Y3Sc3FeP2 (Amm2)

Y3Sc3FeP2 was built from Y3Sc3FeSb2 (Amm2; itself made from Sc6FeSb2 by substitution) by replacing Sb by P.

Method
We optimised the atoms and lattice with plane-wave r2SCAN in VASP, keeping the symmetry. For comparison we relaxed it with PBEsol (VASP) and the machine-learned potential PET-OMat-S.

Computing times, on virtual CPUs of a shared Intel Xeon server
Method | k-points | One run
r2SCAN (VASP) | 8×5×5 | not given
r2SCAN (GPAW) | 8×5×5 | 5.8 min on 8 CPUs
PBEsol (VASP) | 8×5×5 | not given
LAK (VASP) | 8×5×5 | not given
PET-OMat-S | n/a | under 1 s on 1 CPU
One run is the wall time to compute the 9-atom cell from scratch, at fixed geometry with those k-points, plus any analysis of its bands, orbitals and charges, which differs between methods.

The properties listed below are for a state with no moment on Fe. The formation energy's elemental references include orthorhombic P. The density of states is a broadened average over interpolated bands, and can be 20% or more from the value at the Fermi level itself. The k-mesh alone can make changes of about 3% in the density of states, so its trend here is hardly resolved.

Properties
Formation energy (eV/atom): r2SCAN gives −0.720, PBEsol gives −0.750, PET-OMat-S gives −0.717
Volume per atom (Å³): r2SCAN gives 21.14, PBEsol gives 20.24, PET-OMat-S gives 21.09
Bulk modulus (GPa): PET-OMat-S gives 68
Density of states within 0.4 eV of E_F (states/eV per atom): r2SCAN gives 0.92, PBEsol gives 1.01

It has no band gap in r2SCAN, and the states at the Fermi level are mainly Y d and Sc d.

Stability
At 0 K, PET-OMat-S finds it unstable, with imaginary vibration in a supercell of 18 atoms (down to 39i cm⁻¹).

Structure
The crystal is orthorhombic (Amm2). Its primitive cell in JSON:
{"lattice_angstrom": [[0.0, 3.957, 0.0], [6.4262, 0.0, -3.7413], [-6.4262, 0.0, -3.7413]], "species": ["Sc", "Sc", "Sc", "Fe", "Y", "Y", "Y", "P", "P"], "fractional": [[0.5, 0.3968, 0.3968], [0.0, 0.0007, 0.2438], [0.0, 0.2438, 0.0007], [0.5, 0.0418, 0.0418], [0.5, 0.9955, 0.5777], [0.5, 0.5777, 0.9955], [0.0, 0.7634, 0.7634], [0.0, 0.3255, 0.6548], [0.0, 0.6548, 0.3255]]}